Relaxed structures: Bi5SbSeTe8

Sheets with different numbers of layers were taken from layered Bi5SbSeTe8, stacked as in the bulk. Each sheet stands free in vacuum, and its atoms and in-plane lattice relaxed.

Bi5SbSeTe8 (Cm), relaxed in PBE+D3(BJ) (GPAW):
{"group": "Cm", "cell": {"a": 20.167, "b": 4.33, "c": 14.137, "beta": 127.87}, "sites": [["Bi", "2a", 0.1365, 0, 0.4614], ["Bi", "2a", 0.1962, 0, 0.2057], ["Bi", "2a", 0.2987, 0.5, 0.8003], ["Bi", "2a", 0.3637, 0.5, 0.5305], ["Bi", "2a", 0.4719, 0, 0.1359], ["Sb", "2a", 0.034, 0.5, 0.867], ["Se", "2a", 0.1672, 0.5, 0.3344], ["Te", "2a", 0.0533, 0, 0.7382], ["Te", "2a", 0.1114, 0.5, 0.5904], ["Te", "2a", 0.2168, 0.5, 0.0719], ["Te", "2a", 0.2817, 0, 0.9364], ["Te", "2a", 0.3357, 0, 0.6697], ["Te", "2a", 0.387, 0, 0.4007], ["Te", "2a", 0.4463, 0.5, 0.2629], ["Te", "2a", 0.4995, 0.5, 0.9945]]}

A sheet of Bi5SbSeTe8 (Cm), 1 layer, relaxed in PBE+D3(BJ) (GPAW):
15
Lattice="11.3719 0.0023 0 -0.8119 4.2174 0 0 0 20.4742" pbc="T T F"
Te 0.748 2.331 6.463
Te 8.112 3.748 6.49
Te 4.97 0.957 6.551
Bi 2.445 0.471 8.177
Bi 9.713 1.87 8.27
Bi 5.74 3.292 8.353
Te 0.039 0.008 10.268
Se 7.309 1.407 10.256
Te 3.214 2.806 10.251
Bi 8.076 3.741 12.138
Bi 4.907 0.945 12.236
Sb 0.796 2.34 12.25
Te 2.404 0.463 13.929
Te 9.747 1.876 13.89
Te 5.7 3.284 14.019

A sheet of Bi5SbSeTe8 (Cm), 2 layers, relaxed in PBE+D3(BJ) (GPAW):
30
Lattice="11.4056 0.0005 0 -0.8149 4.2333 0 0 0 30.501" pbc="T T F"
Te 0.745 2.339 6.445
Te 4.987 0.96 6.534
Te 8.137 3.762 6.485
Bi 2.448 0.471 8.146
Bi 9.739 1.875 8.255
Bi 5.751 3.302 8.33
Te 0.054 0.01 10.248
Se 7.334 1.412 10.221
Te 3.213 2.814 10.223
Bi 8.1 3.754 12.088
Bi 4.913 0.946 12.183
Sb 0.797 2.349 12.223
Te 2.421 0.466 13.91
Te 9.763 1.879 13.853
Te 5.718 3.296 13.959
Te 10.523 4.221 16.543
Te 7.327 1.411 16.558
Te 3.319 2.834 16.599
Bi 0.812 2.351 18.26
Bi 8.103 3.755 18.35
Bi 4.929 0.949 18.4
Te 2.407 0.463 20.309
Te 9.804 1.887 20.328
Se 5.677 3.288 20.301
Bi 7.272 1.4 22.184
Bi 3.288 2.828 22.289
Sb 10.57 4.23 22.302
Te 8.134 3.761 23.925
Te 0.773 2.344 23.973
Te 4.895 0.942 24.063
